Relaxed structures: CaPt2Al9

Biaxial strain was applied to CaPt2Al9 in the (0001) plane. Positive strain is tensile. Indices refer to the conventional cell of the ordered crystal (P6/mmm). The atoms and the rest of the lattice relaxed, so that the only stress is the imposed one.

CaPt2Al9 (P6/mmm), unstable to distortion according to a learned potential, relaxed in PBE (GPAW):
{"group": "P6/mmm", "cell": {"a": 8.212, "c": 3.933}, "sites": [["Al", "3f", 0, 0.5, 0], ["Al", "6m", 0.2017, 0.4034, 0.5], ["Ca", "1a", 0, 0, 0], ["Pt", "2c", "1/3", "2/3", 0]]}

CaPt2Al9 (P6/mmm), -2% biaxial strain in the (0001) plane, relaxed in PBE (GPAW):
{"group": "P6/mmm", "cell": {"a": 8.047, "c": 4.014}, "sites": [["Al", "3f", 0, 0.5, 0], ["Al", "6m", 0.2027, 0.4055, 0.5], ["Ca", "1a", 0, 0, 0], ["Pt", "2c", "1/3", "2/3", 0]]}

CaPt2Al9 (P6/mmm), -1% biaxial strain in the (0001) plane, relaxed in PBE (GPAW):
{"group": "P6/mmm", "cell": {"a": 8.13, "c": 3.97}, "sites": [["Al", "3f", 0, 0.5, 0], ["Al", "6m", 0.202, 0.404, 0.5], ["Ca", "1a", 0, 0, 0], ["Pt", "2c", "1/3", "2/3", 0]]}

CaPt2Al9 (P6/mmm), +1% biaxial strain in the (0001) plane, relaxed in PBE (GPAW):
{"group": "P6/mmm", "cell": {"a": 8.294, "c": 3.896}, "sites": [["Al", "3f", 0, 0.5, 0], ["Al", "6m", 0.2014, 0.4027, 0.5], ["Ca", "1a", 0, 0, 0], ["Pt", "2c", "1/3", "2/3", 0]]}

CaPt2Al9 (P6/mmm), +2% biaxial strain in the (0001) plane, relaxed in PBE (GPAW):
{"group": "P6/mmm", "cell": {"a": 8.376, "c": 3.82}, "sites": [["Al", "3f", 0, 0.5, 0], ["Al", "6m", 0.1998, 0.3995, 0.5], ["Ca", "1a", 0, 0, 0], ["Pt", "2c", "1/3", "2/3", 0]]}

CaPt2Al9 (P6/mmm), +2% biaxial strain in the (0001) plane, other dimensions held, relaxed in PBE (GPAW):
{"group": "P6/mmm", "cell": {"a": 8.376, "c": 3.934}, "sites": [["Al", "3f", 0, 0.5, 0], ["Al", "6m", 0.2028, 0.4056, 0.5], ["Ca", "1a", 0, 0, 0], ["Pt", "2c", "1/3", "2/3", 0]]}
